Computed properties of Ca2WO5 (C2)

The starting structure is a calculated one from the Alexandria database (agm005888720).

VASP relaxed the cell in r2SCAN, with PBE PAW potentials (O, Ca_sv, W_sv), a 520 eV cutoff, Gaussian smearing of 0.02 eV. That geometry also served for the hybrid HSE06 (Quantum ESPRESSO). A copy was also relaxed with PBEsol (VASP).

Computing times, on virtual CPUs of a shared AMD EPYC server
Method | k-points | One run
r2SCAN (VASP) | 7×7×5 | not given
PBEsol (VASP) | 7×7×5 | not given
LAK (VASP) | 7×7×5 | not given
mBEEF (VASP) | 7×7×5 | not given
HSE06 (Quantum ESPRESSO) | 4×4×3 | 21 min on 16 CPUs
DD-PBE0 (VASP) | 4×4×3 | not given
HSE06+BSE (VASP) | 6×6×4 | not given
One run is the wall time to compute the 8-atom cell from scratch, at fixed geometry with those k-points, plus any analysis of its bands, orbitals and charges, which differs between methods. One run of DD-PBE0 (VASP) leaves out the run for its permittivity. The time of a method with +BSE in its name includes its semilocal bands and screening, but not the run whose gap it borrows.

The HSE06 k-mesh misses a band edge, which was reached by a step of 0.10 eV along the r2SCAN bands. Spin-orbit coupling is left out of the properties listed below, though the crystal holds W.

Property | r2SCAN | HSE06 | PBEsol
Band gap (eV) | 3.82 | 4.59 | 3.32
Formation energy (eV/atom) | −2.936 | n/a | −2.788
Volume per atom (Å³) | 15.15 | n/a | 14.87
Mean static permittivity | n/a | n/a | 10.1
Bulk modulus (GPa) | 87 | n/a | 89
Harmonic-mean electron mass (m_e) | 2.798 | n/a | 2.192

In r2SCAN the gap is indirect; the valence edge is mainly O p; the conduction edge is mainly W d and O p. The hybrid DD-PBE0 in the program VASP disagrees on the band gap, giving 5.88 eV. Excitons were added by the Bethe-Salpeter equation (HSE06+BSE, in VASP), on PBEsol bands moved rigidly to the gap of HSE06. In tests, such excitons' binding energies lay up to 35% above those of published calculations. The ions are held still. In a polar crystal their screening weakens the real binding, at times severalfold if it is well under 1 eV. The equation's k-mesh and limited bands can put its refractive index 5% off, or 10% near the absorption edge. HSE06's gap is often 1 to 3 eV too narrow in a wide-gap crystal, and about 1 eV in a thin film, which puts the excitons too low by as much, and an index up to 15% too high. In HSE06+BSE, the lowest direct exciton's binding energy is 1.73 eV, the lowest bright exciton's energy is 3.61 eV and the mean refractive index at 589 nm is 2.06. The binding energy counts from the smallest direct gap, and that exciton is dark or weak.

At 0 K, PBEsol finds no imaginary vibration at the zone centre.

Monoclinic, C2 (No. 5), with a = 10.608 Å, b = 4.232 Å, c = 6.529 Å, β = 124.2°
O 2a (0, 0.488, 0), 4c (0.0456, 0.985, 0.320), 4c (0.2106, 0.002, 0.124)
Ca 4c (0.1921, 0.003, 0.739)
W 2a (0, 0.061, 0)

Ca has 6 O at 2.27 to 2.71 Å; W has 6 O at 1.80 to 2.43 Å.